Relaxed structures: Mg3La4

One point defect at a time was put into Mg3La4: La-on-Mg antisite; La vacancy (15-fold site); La vacancy (14-fold site). The perfect cell has 28 atoms. Its lattice was held, and the atoms relaxed.

Mg3La4 (P2/m), relaxed in PBEsol:
{"group": "P2/m", "cell": {"a": 6.086, "b": 6.571, "c": 6.087, "beta": 119.99}, "sites": [["La", "2i", 0, 0.2256, 0], ["La", "2m", 0.3335, 0, 0.6668], ["Mg", "1e", 0.5, 0.5, 0], ["Mg", "1f", 0, 0.5, 0.5], ["Mg", "1h", 0.5, 0.5, 0.5]]}

A neutral La-on-Mg antisite in Mg3La4 (P2/m), 28-atom cell, relaxed in PBEsol:
{"group": "C2/m", "cell": {"a": 12.175, "b": 13.142, "c": 12.171, "beta": 119.99}, "sites": [["La", "2a", 0, 0, 0], ["La", "8j", 0.0018, 0.3641, 0.256], ["La", "8j", 0.0022, 0.1367, 0.7547], ["La", "8j", 0.1633, 0.2462, 0.5805], ["La", "8j", 0.1671, 0.2526, 0.086], ["Mg", "2b", 0, 0.5, 0], ["Mg", "2c", 0, 0, 0.5], ["Mg", "2d", 0, 0.5, 0.5], ["Mg", "4i", 0.2388, 0.5, 0.9966], ["Mg", "4i", 0.2397, 0.5, 0.7409], ["Mg", "4i", 0.2484, 0, 0.4989], ["Mg", "4i", 0.25, 0.5, 0.251]]}

A neutral La vacancy (15-fold site) in Mg3La4 (P2/m), 28-atom cell, relaxed in PBEsol:
27
Lattice="-3.0429 -5.2722 -6.571 3.0429 5.2722 -6.571 12.1715 0 0" pbc="T T T"
La 6.048 0.028 -11.693
La 0.064 0.063 -11.465
Mg 9.11 0.002 -9.992
Mg 3.065 0.006 -9.878
Mg 4.572 2.619 -9.869
Mg 7.621 2.626 -9.853
Mg 10.634 2.647 -9.713
Mg 13.69 2.642 -9.711
La -0.003 -0.085 -8.252
La 6.072 -0.003 -8.079
La 6.231 -3.48 -6.571
La -0.178 -3.407 -6.571
La 3.025 -1.715 -6.571
La 9.162 1.595 -6.571
La 3.034 1.78 -6.571
La 6.047 3.509 -6.571
La 12.203 3.472 -6.571
La 6.072 -0.003 -5.063
La -0.003 -0.085 -4.89
Mg 10.634 2.647 -3.429
Mg 13.69 2.642 -3.431
Mg 3.065 0.006 -3.264
Mg 4.572 2.619 -3.273
Mg 7.621 2.626 -3.289
Mg 9.11 0.002 -3.15
La 0.064 0.063 -1.677
La 6.048 0.028 -1.449

A neutral La vacancy (14-fold site) in Mg3La4 (P2/m), 28-atom cell, relaxed in PBEsol:
27
Lattice="-3.0429 -5.2722 -6.571 3.0429 5.2722 -6.571 12.1715 0 0" pbc="T T T"
La 6.086 0 -11.713
Mg 3.008 0.012 -10.035
Mg 9.164 -0.012 -10.035
Mg 7.633 -2.662 -9.784
Mg 4.539 2.662 -9.784
La 0 0 -8.289
La 6.086 0 -8.107
La 6.046 -3.502 -6.627
La -0.026 -3.432 -6.626
La 2.969 -1.71 -6.625
La 9.221 -1.739 -6.626
La 2.95 1.739 -6.626
La 9.202 1.71 -6.625
La 12.197 3.432 -6.626
La 6.126 3.502 -6.627
La 6.086 0 -5.145
La 0 0 -4.959
Mg 7.634 -2.664 -3.47
Mg 4.538 2.664 -3.47
Mg -1.521 -2.636 -3.339
Mg 4.565 -2.636 -3.34
Mg 1.521 2.636 -3.339
Mg 7.606 2.636 -3.34
Mg 3.009 0.012 -3.218
Mg 9.162 -0.012 -3.218
La 6.086 0 -1.538
La 0 0 -0.052
